KVSn3O8 (Cm)

The starting structure is that of KMnSn3O8 (Pc), with Mn replaced by V.

Method
VASP relaxed the atoms and the lattice in PBE+U, with PBE PAW potentials (O, K_sv, V_pv, Sn_d), a 520 eV cutoff, Gaussian smearing of 0.05 eV, U = 3.25 eV on V d and 3×7×2 k-points along the computed cell's own vectors. r2SCAN was run once at that geometry, with no U, from the same starting spins. The spins are collinear and spin–orbit coupling is left out, so no moment has an orbital part. An atom's moment is the part within a sphere round it, so the atoms' moments needn't add up to the cell's. In a test, such moments on V to Ni lay typically 0.2 to 0.4 μB from measured ordered moments. In a test, a search of spin orders like the one below ended with antiparallel spins for three in four known antiferromagnets, and with parallel ones for seven in eight ferromagnets.

Computing times, on virtual CPUs of a shared server
Method | k-points | Work | Runs | Total CPU time
PBE+U (VASP) | 3×7×2 | 1 cell of 26 atoms, relaxed | 9 | 6.5 h
r2SCAN (VASP) | 3×7×2 | 1 cell of 26 atoms, fixed geometry | 1 | 95 min
A total includes any relaxation, mostly from another method's geometry, and further runs for band edges, spin states, other properties or references, whose cells and meshes can differ.

The PBE+U formation energy is against the pure elements, each relaxed by the same method but with no U on V. It includes the fitted corrections of Wang et al. (2021) that the Materials Project uses: −0.687 eV for each O and −1.700 eV for each V. In a test on known compounds, such values lay typically 0.05 eV per atom from measured enthalpies, and over 0.18 in one case of ten. It doesn't show whether the crystal is stable against other compounds.

Results
Net spin moment of the 26-atom cell: PBE+U gives 4.00 μB, r2SCAN gives 3.99 μB
Formation energy: PBE+U gives −2.193 eV/atom
Volume: PBE+U gives 13.88 Å³ per atom

In PBE+U the state given has parallel spins, and a gap at the computed k-points. Its spins started with sizes of 3 μB on V. The crystal was first relaxed from a start with parallel spins, and one other pattern of signs was then tried at that geometry. The first state is the one given. The other had antiparallel spins that cancel, and lay within 1 meV per atom of V of it, above or below. So small a difference leaves the true order open. The relaxation kept the symmetry of the atoms and their starting spins. Any distortions of under 0.02 Å were then averaged out. The crystal started in the space group Pc and ended in Cm.

Structure
The crystal is monoclinic (Cm). Its 26-atom cell in extended XYZ format, in Å:
26
Lattice="10.4921 0 0.0366 0 3.2223 0 -10.2778 0 10.639" pbc="T T T"
O -0.262 0.806 7.059
O 4.877 2.417 1.739
O 0.484 0.806 3.64
O -4.655 2.417 8.96
O -1.717 2.417 4.889
O -6.856 0.806 10.209
O 1.909 2.417 5.836
O 7.048 0.806 0.517
O -1.557 2.417 2.159
O -6.696 0.806 7.478
O 1.731 2.417 8.473
O 6.87 0.806 3.153
O 3.235 0.806 3.724
O -1.904 2.417 9.044
O -2.986 0.806 7.038
O 2.153 2.417 1.718
K 0.256 0.806 10.515
K 5.394 2.417 5.196
V 6.887 2.417 1.777
V 1.748 0.806 7.097
Sn -1.593 0.806 3.517
Sn -6.731 2.417 8.837
Sn -1.552 2.417 6.944
Sn 3.586 0.806 1.624
Sn 1.803 2.417 3.838
Sn -3.336 0.806 9.157

Spin moments in μB, in the same order of atoms:
PBE+U: −0.01 −0.01 0.00 0.00 0.01 0.01 −0.01 −0.01 −0.01 −0.01 −0.01 −0.01 0.00 0.00 0.00 0.00 0.00 0.00 1.89 1.89 0.01 0.01 0.01 0.01 0.01 0.01
r2SCAN: −0.01 −0.01 0.00 0.00 0.01 0.01 0.00 0.00 −0.01 −0.01 −0.01 −0.01 0.00 0.00 0.00 0.00 0.00 0.00 1.84 1.84 0.02 0.02 0.02 0.02 0.01 0.01